Relaxed structures: GeSb2Te4

One point defect at a time was put into GeSb2Te4: Sb-on-Ge antisite; Sb vacancy (site 2 of 2); Te vacancy (next to 3 Sb). The perfect cell has 28 atoms. Its lattice was held, and the atoms relaxed.

A neutral Sb-on-Ge antisite in GeSb2Te4 (R3m), 28-atom cell, relaxed in r2SCAN+rVV10 (VASP):
{"group": "R3m", "cell": {"a": 8.494, "c": 42.025}, "sites": [["Ge", "9b", 0.0021, 0.5011, 0.5726], ["Sb", "3a", 0, 0, 0.0009], ["Sb", "3a", 0, 0, 0.427], ["Sb", "3a", 0, 0, 0.5726], ["Sb", "9b", 0.0003, 0.5001, 0.9969], ["Sb", "9b", 0.0008, 0.5004, 0.4251], ["Te", "3a", 0, 0, 0.1323], ["Te", "3a", 0, 0, 0.2889], ["Te", "3a", 0, 0, 0.7104], ["Te", "3a", 0, 0, 0.8723], ["Te", "9b", 0.0116, 0.5058, 0.8709], ["Te", "9b", 0.1683, 0.3366, 0.0441], ["Te", "9b", 0.1684, 0.3368, 0.466], ["Te", "9b", 0.1697, 0.3395, 0.6229]]}

A neutral Sb-on-Ge antisite in GeSb2Te4 (R3m), 28-atom cell, relaxed in LDA (CP2K):
{"group": "R3m", "cell": {"a": 8.464, "c": 40.34}, "sites": [["Ge", "9b", 0.1673, 0.3347, 0.2624], ["Sb", "3a", 0, 0, 0.0709], ["Sb", "3a", 0, 0, 0.4997], ["Sb", "3a", 0, 0, 0.9287], ["Sb", "9b", 0.1669, 0.3339, 0.8366], ["Sb", "9b", 0.1673, 0.3346, 0.4058], ["Te", "3a", 0, 0, 0.2131], ["Te", "3a", 0, 0, 0.3637], ["Te", "3a", 0, 0, 0.631], ["Te", "3a", 0, 0, 0.7888], ["Te", "9b", 0.0028, 0.5014, 0.3633], ["Te", "9b", 0.0035, 0.5017, 0.7884], ["Te", "9b", 0.0069, 0.5035, 0.2124], ["Te", "9b", 0.1729, 0.3458, 0.9657]]}

A neutral Sb vacancy (site 2 of 2) in GeSb2Te4 (R3m), 28-atom cell, relaxed in r2SCAN+rVV10 (VASP):
{"group": "R3m", "cell": {"a": 8.494, "c": 42.025}, "sites": [["Ge", "3a", 0, 0, 0.5816], ["Ge", "9b", 0.1681, 0.3361, 0.9045], ["Sb", "3a", 0, 0, 0.4177], ["Sb", "9b", 0.1667, 0.3334, 0.7597], ["Sb", "9b", 0.1685, 0.3371, 0.33], ["Te", "3a", 0, 0, 0.1343], ["Te", "3a", 0, 0, 0.2887], ["Te", "3a", 0, 0, 0.7113], ["Te", "3a", 0, 0, 0.8714], ["Te", "9b", 0.0063, 0.5032, 0.1319], ["Te", "9b", 0.0083, 0.5042, 0.71], ["Te", "9b", 0.1676, 0.3352, 0.623], ["Te", "9b", 0.1691, 0.3383, 0.2068]]}

A neutral Sb vacancy (site 2 of 2) in GeSb2Te4 (R3m), 28-atom cell, relaxed in LDA (CP2K):
{"group": "R3m", "cell": {"a": 8.464, "c": 40.34}, "sites": [["Ge", "3a", 0, 0, 0.4205], ["Ge", "9b", 0.0023, 0.5012, 0.4305], ["Sb", "3a", 0, 0, 0.5798], ["Sb", "9b", 0.0002, 0.5001, 0.571], ["Sb", "9b", 0.0029, 0.5014, 0.0035], ["Te", "3a", 0, 0, 0.132], ["Te", "3a", 0, 0, 0.288], ["Te", "3a", 0, 0, 0.7132], ["Te", "3a", 0, 0, 0.8612], ["Te", "9b", 0.001, 0.5005, 0.7124], ["Te", "9b", 0.0033, 0.5016, 0.1302], ["Te", "9b", 0.1698, 0.3396, 0.1972], ["Te", "9b", 0.1706, 0.3412, 0.6227]]}

A neutral Te vacancy (next to 3 Sb) in GeSb2Te4 (R3m), 28-atom cell, relaxed in r2SCAN+rVV10 (VASP):
{"group": "R3m", "cell": {"a": 8.494, "c": 42.025}, "sites": [["Ge", "3a", 0, 0, 0.57], ["Ge", "9b", 0.1669, 0.3339, 0.9044], ["Sb", "3a", 0, 0, 0.4275], ["Sb", "3a", 0, 0, 0.998], ["Sb", "9b", 0.168, 0.336, 0.3305], ["Sb", "9b", 0.1744, 0.3488, 0.7593], ["Te", "3a", 0, 0, 0.29], ["Te", "3a", 0, 0, 0.7146], ["Te", "3a", 0, 0, 0.8716], ["Te", "9b", 0.0023, 0.5011, 0.8709], ["Te", "9b", 0.1674, 0.3348, 0.6226], ["Te", "9b", 0.1674, 0.3349, 0.044], ["Te", "9b", 0.1689, 0.3379, 0.4656]]}

A neutral Te vacancy (next to 3 Sb) in GeSb2Te4 (R3m), 28-atom cell, relaxed in LDA (CP2K):
{"group": "R3m", "cell": {"a": 8.464, "c": 40.34}, "sites": [["Ge", "3a", 0, 0, 0.4308], ["Ge", "9b", 0.0013, 0.5006, 0.43], ["Sb", "3a", 0, 0, 0.0028], ["Sb", "3a", 0, 0, 0.5706], ["Sb", "9b", 0.003, 0.5015, 0.003], ["Sb", "9b", 0.0162, 0.5081, 0.5717], ["Te", "3a", 0, 0, 0.131], ["Te", "3a", 0, 0, 0.2842], ["Te", "3a", 0, 0, 0.712], ["Te", "9b", 0.0013, 0.5007, 0.7127], ["Te", "9b", 0.002, 0.501, 0.2887], ["Te", "9b", 0.0043, 0.5022, 0.864], ["Te", "9b", 0.1675, 0.3351, 0.4648]]}
